Relaxed structures: Hf6Sn2Ge

Films of Hf6Sn2Ge with (10-10) faces were cut to different thicknesses. Each has the bulk's composition, and bare surfaces. Indices refer to the conventional cell of the ordered crystal (P-62m). The in-plane lattice was held at the bulk's, and all atoms relaxed.

The (10-10) surface of Hf6Sn2Ge (P-62m), 6.5 Å film, relaxed in r2SCAN:
9
Lattice="7.5909 0 0 0 3.8106 0 0 0 18.1384" pbc="T T F"
Hf 2.329 1.905 6.681
Sn 7.568 0 6.768
Hf 4.726 0 7.334
Hf 1.906 0 9.069
Ge 3.841 1.905 9.069
Hf 6.756 1.905 9.069
Hf 4.726 0 10.804
Sn 7.568 0 11.371
Hf 2.329 1.905 11.457

The (10-10) surface of Hf6Sn2Ge (P-62m), 6.5 Å film, relaxed in PBEsol:
9
Lattice="7.5443 0 0 0 3.7725 0 0 0 18.1384" pbc="T T F"
Hf 2.33 1.886 6.709
Sn 7.526 0 6.775
Hf 4.705 0 7.35
Hf 1.884 0 9.069
Ge 3.811 1.886 9.069
Hf 6.677 1.886 9.069
Hf 4.705 0 10.788
Sn 7.526 0 11.363
Hf 2.33 1.886 11.429

The (10-10) surface of Hf6Sn2Ge (P-62m), 13.1 Å film, relaxed in r2SCAN:
18
Lattice="7.5909 0 0 0 3.8106 0 0 0 24.6724" pbc="T T F"
Sn 7.574 0 6.73
Hf 2.302 1.905 6.696
Hf 4.738 0 7.346
Ge 3.832 1.905 9.029
Hf 6.785 1.905 8.999
Hf 1.914 0 9.062
Hf 4.73 0 10.692
Sn 7.578 0 11.229
Hf 2.297 1.905 11.654
Hf 6.092 1.905 13.019
Sn 3.782 0 13.444
Hf 0.935 0 13.98
Hf 5.71 0 15.61
Ge 0.037 1.905 15.643
Hf 2.99 1.905 15.673
Hf 0.943 0 17.327
Sn 3.778 0 17.943
Hf 6.098 1.905 17.976

The (10-10) surface of Hf6Sn2Ge (P-62m), 13.1 Å film, relaxed in PBEsol:
18
Lattice="7.5443 0 0 0 3.7725 0 0 0 24.6724" pbc="T T F"
Sn 7.531 0 6.746
Hf 2.312 1.886 6.741
Hf 4.721 0 7.398
Hf 6.723 1.886 9.015
Hf 1.891 0 9.076
Ge 3.798 1.886 9.066
Hf 4.704 0 10.713
Sn 7.53 0 11.23
Hf 2.284 1.886 11.655
Hf 6.056 1.886 13.018
Sn 3.758 0 13.442
Hf 0.932 0 13.959
Hf 5.664 0 15.597
Ge 0.026 1.886 15.606
Hf 2.951 1.886 15.657
Hf 0.949 0 17.275
Sn 3.759 0 17.926
Hf 6.084 1.886 17.932

The (10-10) surface of Hf6Sn2Ge (P-62m), 19.6 Å film, relaxed in r2SCAN:
27
Lattice="7.5909 0 0 0 3.8106 0 0 0 31.2063" pbc="T T F"
Sn 7.573 0 6.705
Hf 2.301 1.905 6.675
Hf 4.739 0 7.331
Hf 1.913 0 9.04
Ge 3.829 1.905 9.011
Hf 6.788 1.905 8.979
Hf 4.736 0 10.664
Sn 7.58 0 11.213
Hf 2.3 1.905 11.631
Hf 6.091 1.905 13.007
Sn 3.795 0 13.415
Hf 0.936 0 13.971
Hf 5.712 0 15.603
Ge 0.001 1.905 15.603
Hf 2.99 1.905 15.603
Hf 0.936 0 17.236
Sn 3.795 0 17.792
Hf 6.091 1.905 18.199
Hf 2.3 1.905 19.576
Sn 7.58 0 19.993
Hf 4.736 0 20.543
Hf 1.913 0 22.166
Ge 3.829 1.905 22.196
Hf 6.788 1.905 22.227
Hf 4.739 0 23.875
Sn 7.573 0 24.502
Hf 2.301 1.905 24.532

The (10-10) surface of Hf6Sn2Ge (P-62m), 19.6 Å film, relaxed in PBEsol:
27
Lattice="7.5443 0 0 0 3.7725 0 0 0 31.2063" pbc="T T F"
Sn 7.53 0 6.741
Hf 2.311 1.886 6.736
Hf 4.722 0 7.403
Hf 6.726 1.886 9.015
Hf 1.89 0 9.072
Ge 3.794 1.886 9.067
Hf 4.712 0 10.702
Sn 7.535 0 11.237
Hf 2.289 1.886 11.65
Hf 6.056 1.886 13.029
Sn 3.769 0 13.43
Hf 0.932 0 13.974
Hf 5.671 0 15.603
Ge 0.002 1.886 15.603
Hf 2.963 1.886 15.603
Hf 0.932 0 17.232
Sn 3.769 0 17.777
Hf 6.056 1.886 18.177
Hf 2.289 1.886 19.556
Sn 7.535 0 19.969
Hf 4.712 0 20.504
Hf 1.89 0 22.134
Ge 3.794 1.886 22.139
Hf 6.726 1.886 22.191
Hf 4.722 0 23.803
Sn 7.53 0 24.465
Hf 2.311 1.886 24.47
